Relaxed structures: Mo2CuAl9

One point defect at a time was put into Mo2CuAl9: Al vacancy (site 3 of 4); Mo vacancy (next to 12 Al). The perfect cell has 36 atoms. Its lattice was held, and the atoms relaxed.

Mo2CuAl9 (P312), relaxed in PBEsol:
{"group": "P312", "cell": {"a": 4.866, "c": 8.7}, "sites": [["Al", "1a", 0, 0, 0], ["Al", "1b", 0, 0, 0.5], ["Al", "1e", "2/3", "1/3", 0], ["Al", "6l", 0.0089, 0.342, 0.2562], ["Cu", "1d", "1/3", "2/3", 0.5], ["Mo", "1c", "1/3", "2/3", 0], ["Mo", "1f", "2/3", "1/3", 0.5]]}

A neutral Al vacancy (site 3 of 4) in Mo2CuAl9 (P312), 36-atom cell, relaxed in r2SCAN:
{"group": "R32", "cell": {"a": 8.423, "c": 26.143}, "sites": [["Al", "6c", 0, 0, 0.3333], ["Al", "9d", 0, 0.3279, 0], ["Al", "9e", 0, 0.3357, 0.5], ["Al", "18f", 0.1073, 0.8852, 0.9169], ["Al", "18f", 0.1075, 0.5582, 0.2483], ["Al", "18f", 0.109, 0.5573, 0.9144], ["Cu", "9e", 0, 0.6653, 0.5], ["Mo", "3b", 0, 0, 0.5], ["Mo", "6c", 0, 0, 0.1655], ["Mo", "9d", 0, 0.6551, 0]]}

A neutral Al vacancy (site 3 of 4) in Mo2CuAl9 (P312), 36-atom cell, relaxed in PBEsol:
{"group": "R32", "cell": {"a": 8.427, "c": 26.099}, "sites": [["Al", "6c", 0, 0, 0.3332], ["Al", "9d", 0, 0.326, 0], ["Al", "9e", 0, 0.337, 0.5], ["Al", "18f", 0.105, 0.8844, 0.9173], ["Al", "18f", 0.1073, 0.8822, 0.5815], ["Al", "18f", 0.1083, 0.8844, 0.2476], ["Cu", "9e", 0, 0.6651, 0.5], ["Mo", "3b", 0, 0, 0.5], ["Mo", "6c", 0, 0, 0.1654], ["Mo", "9d", 0, 0.6536, 0]]}

A neutral Mo vacancy (next to 12 Al) in Mo2CuAl9 (P312), 36-atom cell, relaxed in r2SCAN:
{"group": "R32", "cell": {"a": 8.423, "c": 26.143}, "sites": [["Al", "9d", 0, 0.6696, 0], ["Al", "9e", 0, 0.3436, 0.5], ["Al", "9e", 0, 0.6642, 0.5], ["Al", "18f", 0.107, 0.8927, 0.7463], ["Al", "18f", 0.1071, 0.2189, 0.0819], ["Al", "18f", 0.1079, 0.2167, 0.4152], ["Cu", "3a", 0, 0, 0], ["Cu", "6c", 0, 0, 0.3365], ["Mo", "6c", 0, 0, 0.1676], ["Mo", "9d", 0, 0.334, 0]]}

A neutral Mo vacancy (next to 12 Al) in Mo2CuAl9 (P312), 36-atom cell, relaxed in PBEsol:
{"group": "R32", "cell": {"a": 8.427, "c": 26.099}, "sites": [["Al", "9d", 0, 0.3439, 0], ["Al", "9d", 0, 0.6643, 0], ["Al", "9e", 0, 0.6692, 0.5], ["Al", "18f", 0.1061, 0.2138, 0.2462], ["Al", "18f", 0.1062, 0.2184, 0.5817], ["Al", "18f", 0.1072, 0.2163, 0.9151], ["Cu", "3b", 0, 0, 0.5], ["Cu", "6c", 0, 0, 0.1635], ["Mo", "6c", 0, 0, 0.3324], ["Mo", "9e", 0, 0.3337, 0.5]]}
